Relaxed structures: KLiSn4Cl10

In KLiSn4Cl10, every K atom was replaced by Na or Cs. Each began in the structure of KLiSn4Cl10, and the atoms and the lattice relaxed within its symmetry.

NaLiSn4Cl10 (I422), unstable to distortion according to a learned potential, relaxed in PBEsol (GPAW):
{"group": "I422", "cell": {"a": 7.674, "c": 13.338}, "sites": [["Cl", "4e", 0, 0, 0.2137], ["Cl", "16k", 0.147, 0.3079, 0.6093], ["Li", "2b", 0, 0, 0.5], ["Na", "2a", 0, 0, 0], ["Sn", "8j", 0.1621, 0.3379, 0.25]]}

CsLiSn4Cl10 (I422), unstable to distortion according to a learned potential, relaxed in PBEsol (GPAW):
{"group": "I422", "cell": {"a": 7.727, "c": 14.249}, "sites": [["Cl", "4e", 0, 0, 0.2321], ["Cl", "16k", 0.1498, 0.3093, 0.6166], ["Cs", "2a", 0, 0, 0], ["Li", "2b", 0, 0, 0.5], ["Sn", "8j", 0.1649, 0.3351, 0.25]]}
